Crystal record: Ti5VC6 (C2/m)

The starting structure is that of TiC (Fm-3m), with 1/6 of the Ti replaced by V in one ordered arrangement.

Structure relaxed by PBEsol in the program VASP. Relaxed separately: the machine-learned potential PET-OMat-S.

Computing times, on virtual CPUs of a shared server
Method | k-points | One run
PBEsol (VASP) | 7×7×6 | 3.4 min on 2 CPUs
r2SCAN (VASP) | 7×7×6 | 3.2 min on 4 CPUs
PET-OMat-S | n/a | under 1 s on 1 CPU
One run is the wall time to compute the 12-atom cell from scratch, at fixed geometry with those k-points, plus any analysis of its bands, orbitals and charges, which differs between methods.

The density of states is a broadened average over interpolated bands, and can be 20% or more from the value at the Fermi level itself. The formation energy's elemental references include diamond-cubic C.

The crystal is monoclinic (C2/m). Its primitive cell in fractional coordinates:
a, b, c = 5.221, 5.221, 5.221 Å; α, β, γ = 99.6°, 99.6°, 120.01°
C 0.7536 0.7536 0.7473
C 0.4111 0.0821 0.7464
C 0.2464 0.2464 0.2527
C 0.0821 0.4111 0.7464
C 0.9179 0.5889 0.2536
C 0.5889 0.9179 0.2536
Ti 0.8328 0.1672 0
Ti 0.5 0.5 0
Ti 0.3336 0.6664 0.5
Ti 0.1672 0.8328 0
Ti 0.6664 0.3336 0.5
V 0 0 0.5

Formation energy (eV/atom): PBEsol gives −0.861, PET-OMat-S gives −0.814
Volume per atom (Å³): PBEsol gives 9.68, PET-OMat-S gives 9.97
Bulk modulus (GPa): PBEsol gives 276, PET-OMat-S gives 254
Density of states within 0.4 eV of E_F (states/eV per atom): PBEsol gives 0.25
Shear modulus (GPa): PBEsol gives 201, PET-OMat-S gives 176
Debye temperature from elasticity (K): PBEsol gives 961, PET-OMat-S gives 905
Highest phonon at Γ (cm⁻¹): PBEsol gives 738, PET-OMat-S gives 716

It has no band gap in PBEsol, and the states at the Fermi level are mainly Ti d and V d.

The measured Young's modulus is 475 GPa (Deillon et al., 2021; on samples of about this composition whose sites are disordered), while PBEsol gives 485 GPa.

At 0 K, PBEsol finds no imaginary vibration at the zone centre.